Relaxed structures: NaCd4As3

In NaCd4As3, one Cd atom in 16 (4-fold site) was replaced by Ga, In or Bi. All runs used one cell of 32 atoms, in which the atoms and the lattice relaxed.

NaCd4As3 (R-3m), relaxed in r2SCAN:
{"group": "R-3m", "cell": {"a": 4.475, "c": 33.991}, "sites": [["As", "3b", 0, 0, 0.5], ["As", "6c", 0, 0, 0.2795], ["Cd", "6c", 0, 0, 0.2009], ["Cd", "6c", 0, 0, 0.4044], ["Na", "3a", 0, 0, 0]]}

NaCd4As3 (R-3m), relaxed in PBEsol:
{"group": "R-3m", "cell": {"a": 4.444, "c": 33.446}, "sites": [["As", "3b", 0, 0, 0.5], ["As", "6c", 0, 0, 0.2801], ["Cd", "6c", 0, 0, 0.2008], ["Cd", "6c", 0, 0, 0.406], ["Na", "3a", 0, 0, 0]]}

NaCd4As3 (R-3m), relaxed in r2SCAN+D3(BJ):
{"group": "R-3m", "cell": {"a": 4.448, "c": 33.43}, "sites": [["As", "3b", 0, 0, 0.5], ["As", "6c", 0, 0, 0.2807], ["Cd", "6c", 0, 0, 0.2012], ["Cd", "6c", 0, 0, 0.4042], ["Na", "3a", 0, 0, 0]]}

NaCd4As3 (R-3m), relaxed in HSE06:
{"group": "R-3m", "cell": {"a": 4.485, "c": 34.189}, "sites": [["As", "3b", 0, 0, 0.5], ["As", "6c", 0, 0, 0.2789], ["Cd", "6c", 0, 0, 0.2008], ["Cd", "6c", 0, 0, 0.4043], ["Na", "3a", 0, 0, 0]]}

Ga substituting for Cd (4-fold site) in NaCd4As3 (R-3m), 1 in 16, relaxed in r2SCAN:
32
Lattice="-8.9402 0.0006 0.0006 4.4705 -7.8378 0.0711 4.4694 -2.7146 11.1923" pbc="T T T"
Na -4.472 -0.198 0.037
Na 0.002 -0.267 0.054
As -2.233 -6.622 1.764
As 2.232 -6.622 1.762
As -4.471 -2.634 1.81
Cd -4.47 -5.258 2.035
As 0.001 -2.621 1.997
Cd 0 -5.253 2.117
Cd -6.677 -1.325 2.649
Cd -2.262 -1.326 2.638
Cd -2.27 -6.356 4.421
Cd 2.27 -6.361 4.42
Cd -4.467 -2.893 4.459
Cd -0.002 -2.857 4.649
As -2.086 -9.063 5.644
As 2.086 -9.063 5.647
As 4.468 -5.325 5.699
As 0 -5.525 5.76
Ga -0.001 -7.979 6.744
Cd -2.15 -3.746 6.696
Cd 2.152 -3.744 6.697
Cd 4.473 -8.123 6.778
Cd 4.47 -5.292 8.538
Cd 0 -5.28 8.713
As 0 -7.9 9.234
Cd 2.258 -9.233 9.26
Cd 6.681 -9.234 9.268
As -2.25 -4.012 9.341
As 2.249 -4.013 9.341
As 4.469 -7.839 9.435
Na -2.275 -6.431 11.187
Na 2.274 -6.434 11.187

Ga substituting for Cd (4-fold site) in NaCd4As3 (R-3m), 1 in 16, relaxed in r2SCAN+D3(BJ):
32
Lattice="-8.8945 -0.0003 -0.0008 4.447 -7.7786 0.0597 4.448 -2.6782 11.0138" pbc="T T T"
Na -4.445 -0.173 0.019
Na -0.002 -0.245 0.037
As -2.219 -6.557 1.67
As 2.22 -6.557 1.673
As -4.446 -2.601 1.74
As 0 -2.589 1.94
Cd -4.447 -5.211 2.014
Cd 0 -5.208 2.116
Cd -6.642 -1.301 2.568
Cd -2.252 -1.301 2.572
Cd -2.26 -6.335 4.323
Cd 2.26 -6.333 4.326
Cd -4.448 -2.837 4.381
Cd 0 -2.791 4.582
As -2.071 -8.976 5.562
As 2.071 -8.976 5.563
As 0 -5.475 5.647
As 4.449 -5.281 5.58
Cd -2.143 -3.735 6.577
Cd 2.143 -3.735 6.576
Cd 4.447 -8.039 6.675
Ga 0 -7.898 6.659
Cd 4.448 -5.253 8.406
Cd 0 -5.231 8.593
Cd 2.248 -9.16 9.107
Cd 6.647 -9.159 9.102
As 0 -7.832 9.135
As -2.242 -3.984 9.215
As 2.243 -3.983 9.214
As 4.447 -7.775 9.322
Na -2.265 -6.394 11.017
Na 2.267 -6.391 11.018

Ga substituting for Cd (4-fold site) in NaCd4As3 (R-3m), 1 in 16, relaxed in HSE06:
32
Lattice="-8.9556 0 -0.0005 4.4778 -7.8566 0.0792 4.4783 -2.731 11.2715" pbc="T T T"
Na -4.479 -0.215 0.047
Na 0.001 -0.279 0.063
As -2.236 -6.65 1.824
As 2.236 -6.651 1.822
As -4.478 -2.656 1.843
Cd -4.478 -5.283 2.044
As -0.001 -2.642 2.001
Cd 0 -5.277 2.119
Cd -6.694 -1.346 2.66
Cd -2.262 -1.346 2.662
Cd -2.272 -6.367 4.477
Cd 2.272 -6.367 4.476
Cd -4.477 -2.918 4.493
Cd 0.001 -2.878 4.655
As -2.097 -9.106 5.685
As 2.098 -9.107 5.685
As 0 -5.519 5.82
As 4.478 -5.339 5.765
Cd 4.479 -8.16 6.83
Ga 0.001 -8.008 6.774
Cd -2.168 -3.752 6.762
Cd 2.17 -3.751 6.763
Cd 4.479 -5.302 8.617
Cd 0.001 -5.292 8.751
Cd 2.259 -9.253 9.317
Cd 6.697 -9.253 9.318
As 0 -7.917 9.276
As -2.249 -4.017 9.408
As 2.25 -4.017 9.409
As 4.479 -7.861 9.487
Na -2.274 -6.438 11.256
Na 2.274 -6.44 11.255

In substituting for Cd (4-fold site) in NaCd4As3 (R-3m), 1 in 16, relaxed in r2SCAN:
{"group": "R3m", "cell": {"a": 9.009, "c": 33.836}, "sites": [["As", "3a", 0, 0, 0.2785], ["As", "3a", 0, 0, 0.497], ["As", "3a", 0, 0, 0.7215], ["As", "9b", 0.0079, 0.504, 0.502], ["As", "9b", 0.1685, 0.337, 0.614], ["As", "9b", 0.1696, 0.3392, 0.0551], ["Cd", "3a", 0, 0, 0.1996], ["Cd", "3a", 0, 0, 0.4131], ["Cd", "3a", 0, 0, 0.6085], ["Cd", "9b", 0.0258, 0.5129, 0.202], ["Cd", "9b", 0.0272, 0.5136, 0.8002], ["Cd", "9b", 0.1667, 0.3334, 0.9255], ["Cd", "9b", 0.1687, 0.3374, 0.7296], ["In", "3a", 0, 0, 0.8014], ["Na", "3a", 0, 0, 0.9973], ["Na", "9b", 0.0231, 0.5115, 0.9993]]}

In substituting for Cd (4-fold site) in NaCd4As3 (R-3m), 1 in 16, relaxed in PBEsol:
{"group": "R3m", "cell": {"a": 8.94, "c": 33.335}, "sites": [["As", "3a", 0, 0, 0.2186], ["As", "3a", 0, 0, 0.7765], ["As", "3a", 0, 0, 0.9981], ["As", "9b", 0.0116, 0.5058, 0.0013], ["As", "9b", 0.1687, 0.3374, 0.1153], ["As", "9b", 0.1698, 0.3396, 0.5546], ["Cd", "3a", 0, 0, 0.1063], ["Cd", "3a", 0, 0, 0.6972], ["Cd", "3a", 0, 0, 0.9136], ["Cd", "9b", 0.0021, 0.501, 0.0916], ["Cd", "9b", 0.0205, 0.5102, 0.3008], ["Cd", "9b", 0.0214, 0.5107, 0.7025], ["Cd", "9b", 0.1686, 0.3371, 0.2322], ["In", "3a", 0, 0, 0.299], ["Na", "3a", 0, 0, 0.4988], ["Na", "9b", 0.021, 0.5105, 0.499]]}

In substituting for Cd (4-fold site) in NaCd4As3 (R-3m), 1 in 16, relaxed in r2SCAN+D3(BJ):
{"group": "R3m", "cell": {"a": 8.954, "c": 33.293}, "sites": [["As", "3a", 0, 0, 0.2802], ["As", "3a", 0, 0, 0.5026], ["As", "3a", 0, 0, 0.7209], ["As", "9b", 0.0038, 0.5019, 0.7181], ["As", "9b", 0.0059, 0.503, 0.2796], ["As", "9b", 0.171, 0.342, 0.8319], ["Cd", "3a", 0, 0, 0.3919], ["Cd", "3a", 0, 0, 0.5877], ["Cd", "3a", 0, 0, 0.8007], ["Cd", "9b", 0.0042, 0.5021, 0.6032], ["Cd", "9b", 0.1669, 0.3337, 0.7406], ["Cd", "9b", 0.1782, 0.3564, 0.131], ["Cd", "9b", 0.1783, 0.3565, 0.5333], ["In", "3a", 0, 0, 0.1995], ["Na", "3a", 0, 0, 0.0019], ["Na", "9b", 0.1769, 0.3539, 0.334]]}

In substituting for Cd (4-fold site) in NaCd4As3 (R-3m), 1 in 16, relaxed in HSE06:
{"group": "R3m", "cell": {"a": 9.031, "c": 34.043}, "sites": [["As", "3a", 0, 0, 0.2784], ["As", "3a", 0, 0, 0.4966], ["As", "3a", 0, 0, 0.7226], ["As", "9b", 0.0075, 0.5038, 0.5021], ["As", "9b", 0.1684, 0.3367, 0.6133], ["As", "9b", 0.1693, 0.3387, 0.0556], ["Cd", "3a", 0, 0, 0.2], ["Cd", "3a", 0, 0, 0.4131], ["Cd", "3a", 0, 0, 0.6085], ["Cd", "9b", 0.0267, 0.5134, 0.2018], ["Cd", "9b", 0.0288, 0.5144, 0.8002], ["Cd", "9b", 0.1668, 0.3336, 0.9255], ["Cd", "9b", 0.1685, 0.3371, 0.7296], ["In", "3a", 0, 0, 0.802], ["Na", "3a", 0, 0, 0.9968], ["Na", "9b", 0.0247, 0.5124, 0.9993]]}

Bi substituting for Cd (4-fold site) in NaCd4As3 (R-3m), 1 in 16, relaxed in r2SCAN:
{"group": "R3m", "cell": {"a": 9.035, "c": 34.147}, "sites": [["As", "3a", 0, 0, 0.0043], ["As", "3a", 0, 0, 0.2171], ["As", "3a", 0, 0, 0.7818], ["As", "9b", 0.0028, 0.5014, 0.2213], ["As", "9b", 0.0062, 0.5031, 0.7787], ["As", "9b", 0.0114, 0.5057, 0.9964], ["Bi", "3a", 0, 0, 0.6976], ["Cd", "3a", 0, 0, 0.0876], ["Cd", "3a", 0, 0, 0.295], ["Cd", "3a", 0, 0, 0.8919], ["Cd", "9b", 0.0028, 0.5014, 0.9062], ["Cd", "9b", 0.0054, 0.5027, 0.1041], ["Cd", "9b", 0.1791, 0.3582, 0.034], ["Cd", "9b", 0.1796, 0.3593, 0.6327], ["Na", "3a", 0, 0, 0.5038], ["Na", "9b", 0.176, 0.352, 0.8336]]}

Bi substituting for Cd (4-fold site) in NaCd4As3 (R-3m), 1 in 16, relaxed in PBEsol:
{"group": "R3m", "cell": {"a": 8.971, "c": 33.569}, "sites": [["As", "3a", 0, 0, 0.2836], ["As", "3a", 0, 0, 0.4961], ["As", "3a", 0, 0, 0.7198], ["As", "9b", 0.1679, 0.3358, 0.6125], ["As", "9b", 0.1696, 0.3391, 0.0527], ["As", "9b", 0.1742, 0.3483, 0.836], ["Bi", "3a", 0, 0, 0.804], ["Cd", "3a", 0, 0, 0.2051], ["Cd", "3a", 0, 0, 0.411], ["Cd", "3a", 0, 0, 0.6025], ["Cd", "9b", 0.0152, 0.5076, 0.7988], ["Cd", "9b", 0.0201, 0.5101, 0.2001], ["Cd", "9b", 0.1679, 0.3358, 0.9269], ["Cd", "9b", 0.1701, 0.3401, 0.7335], ["Na", "3a", 0, 0, 0.9978], ["Na", "9b", 0.0081, 0.5041, 0.9994]]}

Bi substituting for Cd (4-fold site) in NaCd4As3 (R-3m), 1 in 16, relaxed in r2SCAN+D3(BJ):
{"group": "R3m", "cell": {"a": 8.98, "c": 33.587}, "sites": [["As", "3a", 0, 0, 0.2834], ["As", "3a", 0, 0, 0.5038], ["As", "3a", 0, 0, 0.7161], ["As", "9b", 0.0031, 0.5016, 0.72], ["As", "9b", 0.0061, 0.503, 0.28], ["As", "9b", 0.0112, 0.5056, 0.4967], ["Bi", "3a", 0, 0, 0.1984], ["Cd", "3a", 0, 0, 0.3926], ["Cd", "3a", 0, 0, 0.5885], ["Cd", "3a", 0, 0, 0.795], ["Cd", "9b", 0.0027, 0.5014, 0.4057], ["Cd", "9b", 0.0052, 0.5026, 0.6035], ["Cd", "9b", 0.1773, 0.3546, 0.5342], ["Cd", "9b", 0.1781, 0.3563, 0.1324], ["Na", "3a", 0, 0, 0.0029], ["Na", "9b", 0.1743, 0.3487, 0.3338]]}

Bi substituting for Cd (4-fold site) in NaCd4As3 (R-3m), 1 in 16, relaxed in HSE06:
{"group": "R3m", "cell": {"a": 9.059, "c": 34.312}, "sites": [["As", "3a", 0, 0, 0.0045], ["As", "3a", 0, 0, 0.218], ["As", "3a", 0, 0, 0.7802], ["As", "9b", 0.0026, 0.5013, 0.2219], ["As", "9b", 0.0056, 0.5028, 0.7783], ["As", "9b", 0.0106, 0.5053, 0.9967], ["Bi", "3a", 0, 0, 0.6968], ["Cd", "3a", 0, 0, 0.0878], ["Cd", "3a", 0, 0, 0.2956], ["Cd", "3a", 0, 0, 0.892], ["Cd", "9b", 0.0024, 0.5012, 0.9063], ["Cd", "9b", 0.0053, 0.5026, 0.1035], ["Cd", "9b", 0.1788, 0.3577, 0.0339], ["Cd", "9b", 0.1798, 0.3596, 0.6329], ["Na", "3a", 0, 0, 0.504], ["Na", "9b", 0.1769, 0.3538, 0.8336]]}
